Relaxed structures: Ba2IrO4

Films of Ba2IrO4 with (100) faces were cut to different thicknesses. Each has the bulk's composition, and bare surfaces. The in-plane lattice was held at the bulk's, and all atoms relaxed.

The (100) surface of Ba2IrO4 (I4/mmm), 4.0 Å film, relaxed in r2SCAN:
14
Lattice="13.3557 0 0 0 4.0104 0 0 0 14.991" pbc="T T F"
O 0 0 6.008
Ba 2.066 2.005 6.394
Ba 11.29 2.005 6.394
O 6.678 0 6.823
O 4.636 2.005 7.021
Ir 6.678 2.005 7.018
O 8.72 2.005 7.021
Ir 0 0 7.973
O 2.042 0 7.97
O 11.314 0 7.97
O 0 2.005 8.168
Ba 4.612 0 8.597
Ba 8.744 0 8.597
O 6.678 2.005 8.983

The (100) surface of Ba2IrO4 (I4/mmm), 4.0 Å film, relaxed in PBEsol:
14
Lattice="13.1945 0 0 0 3.9821 0 0 0 14.991" pbc="T T F"
O 0 0 6.008
Ba 2.034 1.991 6.411
Ba 11.16 1.991 6.411
O 6.597 0 6.785
O 4.568 1.991 7.017
Ir 6.597 1.991 7.024
O 8.626 1.991 7.017
Ir 0 0 7.967
O 2.029 0 7.974
O 11.166 0 7.974
O 0 1.991 8.206
Ba 4.563 0 8.58
Ba 8.631 0 8.58
O 6.597 1.991 8.983

The (100) surface of Ba2IrO4 (I4/mmm), 6.0 Å film, relaxed in r2SCAN:
21
Lattice="13.3557 0 0 0 4.0104 0 0 0 16.982" pbc="T T F"
O 0 0 6.393
O 6.678 0 6.394
Ir 6.678 2.005 6.399
O 4.709 2.005 6.519
O 8.647 2.005 6.519
Ba 1.944 2.005 6.574
Ba 11.412 2.005 6.574
Ir 0 0 8.491
O 2.105 0 8.491
Ba 4.829 0 8.491
Ba 8.527 0 8.491
O 11.251 0 8.491
O 0 2.005 8.491
O 6.678 2.005 8.491
Ba 1.944 2.005 10.408
Ba 11.412 2.005 10.408
O 4.709 2.005 10.463
O 8.647 2.005 10.463
O 0 0 10.589
O 6.678 0 10.588
Ir 6.678 2.005 10.583

The (100) surface of Ba2IrO4 (I4/mmm), 6.0 Å film, relaxed in PBEsol:
21
Lattice="13.1945 0 0 0 3.9821 0 0 0 16.982" pbc="T T F"
O 0 0 6.409
O 6.597 0 6.394
Ir 6.597 1.991 6.412
O 4.627 1.991 6.536
O 8.567 1.991 6.536
Ba 1.928 1.991 6.592
Ba 11.266 1.991 6.592
Ir 0 0 8.491
O 2.087 0 8.491
Ba 4.768 0 8.491
Ba 8.426 0 8.491
O 11.107 0 8.491
O 0 1.991 8.491
O 6.597 1.991 8.491
Ba 1.928 1.991 10.39
O 4.627 1.991 10.446
O 8.567 1.991 10.446
Ba 11.266 1.991 10.39
O 0 0 10.573
O 6.597 0 10.588
Ir 6.597 1.991 10.57

The (100) surface of Ba2IrO4 (I4/mmm), 8.0 Å film, relaxed in r2SCAN:
28
Lattice="13.3557 0 0 0 4.0104 0 0 0 18.9731" pbc="T T F"
O 0 0 6.03
Ir 6.678 2.005 6.143
O 6.678 0 6.288
Ba 1.952 2.005 6.376
Ba 11.404 2.005 6.376
O 4.877 2.005 6.559
O 8.479 2.005 6.559
Ir 0 0 8.105
O 2.107 0 8.13
O 11.248 0 8.13
O 0 2.005 8.149
Ba 4.899 0 8.512
Ba 8.457 0 8.512
O 6.678 2.005 8.91
O 0 0 10.063
Ba 1.779 2.005 10.462
Ba 11.577 2.005 10.462
O 6.678 0 10.824
O 4.57 2.005 10.843
O 8.785 2.005 10.843
Ir 6.678 2.005 10.868
O 1.801 0 12.414
O 11.555 0 12.414
Ba 4.726 0 12.597
Ba 8.63 0 12.597
O 0 2.005 12.685
Ir 0 0 12.83
O 6.678 2.005 12.943

The (100) surface of Ba2IrO4 (I4/mmm), 8.0 Å film, relaxed in PBEsol:
28
Lattice="13.1945 0 0 0 3.9821 0 0 0 18.9731" pbc="T T F"
O 0 0 6.041
O 6.597 0 6.339
Ir 6.597 1.991 6.277
Ba 1.956 1.991 6.376
Ba 11.239 1.991 6.376
O 4.719 1.991 6.56
O 8.475 1.991 6.56
Ir 0 0 8.092
O 2.075 0 8.123
O 11.12 0 8.123
O 0 1.991 8.157
Ba 4.818 0 8.484
Ba 8.376 0 8.484
O 6.597 1.991 8.94
O 0 0 10.033
Ba 1.779 1.991 10.489
Ba 11.415 1.991 10.489
O 6.597 0 10.816
O 4.523 1.991 10.85
Ir 6.597 1.991 10.881
O 8.672 1.991 10.85
O 1.878 0 12.413
O 11.316 0 12.413
Ba 4.642 0 12.597
Ba 8.553 0 12.597
O 0 1.991 12.634
Ir 0 0 12.696
O 6.597 1.991 12.932

The (100) surface of Ba2IrO4 (I4/mmm), 10.0 Å film, relaxed in r2SCAN:
35
Lattice="13.3557 0 0 0 4.0104 0 0 0 20.9641" pbc="T T F"
Ir 6.678 2.005 5.885
O 6.678 0 5.951
O 0 0 6.312
O 4.882 2.005 6.341
O 8.474 2.005 6.341
Ba 1.917 2.005 6.547
Ba 11.439 2.005 6.547
O 2.115 0 8.313
Ba 4.888 0 8.348
Ba 8.467 0 8.348
O 11.24 0 8.313
Ir 0 0 8.362
O 0 2.005 8.364
O 6.678 2.005 8.558
O 0 0 10.482
O 6.678 0 10.482
Ba 1.912 2.005 10.482
O 4.625 2.005 10.482
Ir 6.678 2.005 10.482
O 8.731 2.005 10.482
Ba 11.443 2.005 10.482
O 6.678 2.005 12.406
Ir 0 0 12.602
Ba 4.888 0 12.616
Ba 8.467 0 12.616
O 0 2.005 12.6
O 2.115 0 12.651
O 11.24 0 12.651
Ba 1.917 2.005 14.417
Ba 11.439 2.005 14.417
O 4.882 2.005 14.623
O 8.474 2.005 14.623
O 0 0 14.652
O 6.678 0 15.013
Ir 6.678 2.005 15.079

The (100) surface of Ba2IrO4 (I4/mmm), 10.0 Å film, relaxed in PBEsol:
35
Lattice="13.1945 0 0 0 3.9821 0 0 0 20.9641" pbc="T T F"
O 6.597 0 5.996
Ir 6.597 1.991 5.962
O 0 0 6.354
O 4.758 1.991 6.366
O 8.437 1.991 6.366
Ba 1.911 1.991 6.577
Ba 11.284 1.991 6.577
O 2.091 0 8.336
Ba 4.825 0 8.342
Ba 8.369 0 8.342
O 11.103 0 8.336
Ir 0 0 8.382
O 0 1.991 8.407
O 6.597 1.991 8.563
O 0 0 10.482
O 6.597 0 10.482
Ba 1.902 1.991 10.482
O 4.561 1.991 10.482
Ir 6.597 1.991 10.482
O 8.633 1.991 10.482
Ba 11.293 1.991 10.482
O 6.597 1.991 12.401
Ir 0 0 12.582
O 2.091 0 12.628
Ba 4.825 0 12.622
Ba 8.369 0 12.622
O 11.103 0 12.628
O 0 1.991 12.557
Ba 1.911 1.991 14.387
Ba 11.284 1.991 14.387
O 0 0 14.61
O 4.758 1.991 14.598
O 8.437 1.991 14.598
O 6.597 0 14.968
Ir 6.597 1.991 15.002
